Relaxed structures: MnFeNi

Films of MnFeNi with (100) faces were cut to different thicknesses. Each has the bulk's composition, and bare surfaces. The in-plane lattice was held at the bulk's, and all atoms relaxed.

The (100) surface of MnFeNi (I4mm), 3.6 Å film, spin-polarized, relaxed in PBEsol (Quantum ESPRESSO):
9
Lattice="10.5978 0 0 0 2.4335 0 0 0 15.4306" pbc="T T F"
Ni 8.853 1.217 6.237
Mn 1.642 1.217 6.462
Fe 5.402 1.217 6.601
Ni 3.506 0 7.715
Mn 7.399 0 7.715
Fe 10.291 0 7.715
Fe 5.402 1.217 8.829
Mn 1.642 1.217 8.969
Ni 8.853 1.217 9.193

The (100) surface of MnFeNi (I4mm), 6.1 Å film, spin-polarized, relaxed in PBEsol (Quantum ESPRESSO) (doubtful):
15
Lattice="10.5978 0 0 0 2.4335 0 0 0 17.8611" pbc="T T F"
Mn 1.751 1.217 6.514
Ni 8.768 1.217 6.542
Fe 5.379 1.217 6.553
Ni 3.561 0 7.653
Fe 10.551 0 7.66
Mn 7.089 0 7.782
Mn 1.762 1.217 8.931
Fe 5.26 1.217 8.931
Ni 8.862 1.217 8.931
Mn 7.089 0 10.079
Ni 3.561 0 10.208
Fe 10.551 0 10.201
Mn 1.751 1.217 11.347
Fe 5.379 1.217 11.308
Ni 8.768 1.217 11.319
